Relaxed structures: BiSb3S6

In BiSb3S6, a fraction x of the S atoms was replaced by Te. Every composition used one cell of 20 atoms with 12 of these sites, and the atoms and the lattice relaxed.

BiSb3S6 (P21/m), relaxed in PBEsol (VASP):
{"group": "P2_1/m", "cell": {"a": 11.3, "b": 3.867, "c": 11.399, "beta": 102.83}, "sites": [["Bi", "2e", 0.1817, 0.75, 0.0193], ["S", "2e", 0.037, 0.25, 0.8836], ["S", "2e", 0.1249, 0.75, 0.4629], ["S", "2e", 0.2198, 0.25, 0.2331], ["S", "2e", 0.2608, 0.75, 0.7982], ["S", "2e", 0.387, 0.25, 0.0558], ["S", "2e", 0.3919, 0.25, 0.5703], ["Sb", "2e", 0.033, 0.25, 0.3122], ["Sb", "2e", 0.3415, 0.75, 0.418], ["Sb", "2e", 0.4155, 0.25, 0.8453]]}

BiSb3Te3S3 (Pm), relaxed in PBEsol (VASP):
{"group": "Pm", "cell": {"a": 11.644, "b": 4.078, "c": 12.984, "beta": 106.98}, "sites": [["Bi", "1a", 0.8287, 0, 0.98], ["Bi", "1b", 0.1735, 0.5, 0.9578], ["S", "1a", 0.0179, 0, 0.8626], ["S", "1a", 0.2645, 0, 0.3068], ["S", "1a", 0.4144, 0, 0.6019], ["S", "1a", 0.7661, 0, 0.1793], ["S", "1a", 0.8589, 0, 0.552], ["S", "1b", 0.6217, 0.5, 0.9573], ["Sb", "1a", 0.0515, 0, 0.3116], ["Sb", "1a", 0.4425, 0, 0.8554], ["Sb", "1a", 0.6309, 0, 0.5771], ["Sb", "1b", 0.3375, 0.5, 0.4568], ["Sb", "1b", 0.6168, 0.5, 0.1456], ["Sb", "1b", 0.934, 0.5, 0.6787], ["Te", "1a", 0.391, 0, 0.061], ["Te", "1b", 0.0038, 0.5, 0.1104], ["Te", "1b", 0.0767, 0.5, 0.4746], ["Te", "1b", 0.2622, 0.5, 0.761], ["Te", "1b", 0.5722, 0.5, 0.4054], ["Te", "1b", 0.7353, 0.5, 0.7647]]}
